In2GeS4 (I-4m2)

In2GeS4 was derived from Sc2GeTe4 (I-4m2; itself made from GeSb2Te4 by substitution) by replacing Sc by Bi, then replacing Bi by In, then replacing Te by S.

How was it computed?
r2SCAN: meta-GGA DFT (VASP), gave the structure
PBEsol: plane-wave DFT (VASP), relaxed for itself
PET-OMat-S: machine-learned potential, relaxed for itself

Computing times, on virtual CPUs of a shared Intel Xeon server
Method | k-points | One run
r2SCAN (VASP) | 9×9×9 | not given
r2SCAN (GPAW) | 9×9×9 | 3.6 min on 8 CPUs
PBEsol (VASP) | 9×9×9 | not given
r2SCAN+rVV10 (VASP) | 9×9×9 | not given
PET-OMat-S | n/a | under 1 s on 1 CPU
One run is the wall time to compute the 7-atom cell from scratch, at fixed geometry with those k-points, plus any analysis of its bands, orbitals and charges, which differs between methods.

A machine-learned potential finds that this structure, once disturbed, distorts and gains at least 53 meV per atom. The formation energy's elemental references include the S8 molecule. The density of states is a broadened average over interpolated bands, and can be 20% or more from the value at the Fermi level itself.

What does the calculation predict?
Method | Formation energy (eV/atom) | Volume per atom (Å³) | Density of states at E_F (states/eV per atom)
r2SCAN | −0.465 | 21.62 | 0.12
PBEsol | −0.388 | 21.03 | 0.17
PET-OMat-S | −0.348 | 22.29 | n/a

It has no band gap in r2SCAN.

What is known of its stability?
At 0 K, PET-OMat-S finds it unstable, with imaginary vibration at the zone centre (down to 134i cm⁻¹).

Where are the atoms?
The crystal is tetragonal (I-4m2). Its primitive cell in extended XYZ format, in Å:
7
Lattice="-2.7058 2.7058 5.168 2.7058 -2.7058 5.168 2.7058 2.7058 -5.168" pbc="T T T"
In 0 0 5.168
In 2.706 0 2.584
Ge 0 0 0
S 2.706 0 5.108
S 0 0 2.615
S 2.706 0 0.06
S 0 0 7.721